Trigonal CuBiNF from first principles

CuBiNF was derived from AgBiNH (R3m; itself made from Sr2NH by substitution) by replacing Ag by Cu, then replacing H by F.

VASP relaxed the cell in rev-vdW-DF2, with PBE PAW potentials (N, F, Cu, Bi_d), a 520 eV cutoff, Gaussian smearing of 0.1 eV. That geometry also served for LAK (VASP).

Computing times, on virtual CPUs of a shared server
Method | k-points | One run
rev-vdW-DF2 (VASP) | 13×13×13 | 2.4 min on 4 CPUs
LAK (VASP) | 13×13×13 | 7 min on 4 CPUs
One run is the wall time to compute the 4-atom cell from scratch, at fixed geometry with those k-points, plus any analysis of its bands, orbitals and charges, which differs between methods.

The cell's proportions changed by 29% as it relaxed. A machine-learned potential finds that this structure, once disturbed, distorts and gains at least 138 meV per atom. Spin-orbit coupling is left out of the properties listed below, though the crystal holds Bi.

The crystal is trigonal, R3m (No. 160, hexagonal axes), with a = 3.588 Å, c = 15.686 Å. Its sites are F 3a (0, 0, 0.0006); N 3a (0, 0, 0.4869); Cu 3a (0, 0, 0.7769); Bi 3a (0, 0, 0.2356).

Property | rev-vdW-DF2 | LAK
Band gap (eV) | 0.00 | 0.17
Formation energy (eV/atom) | −0.228 | n/a
Volume per atom (Å³) | 14.57 | n/a

It has no band gap in rev-vdW-DF2.